Relaxed structures: InCuO

Hydrostatic pressure was applied to InCuO. The atoms and the lattice relaxed at each pressure.

InCuO (Cmme), at 10 GPa, relaxed in PBEsol (VASP):
{"group": "Cmme", "cell": {"a": 6.005, "b": 8.838, "c": 3.131}, "sites": [["Cu", "4f", 0.25, 0.25, 0.5], ["In", "4c", 0, 0, 0], ["O", "4g", 0, 0.25, 0.8402]]}
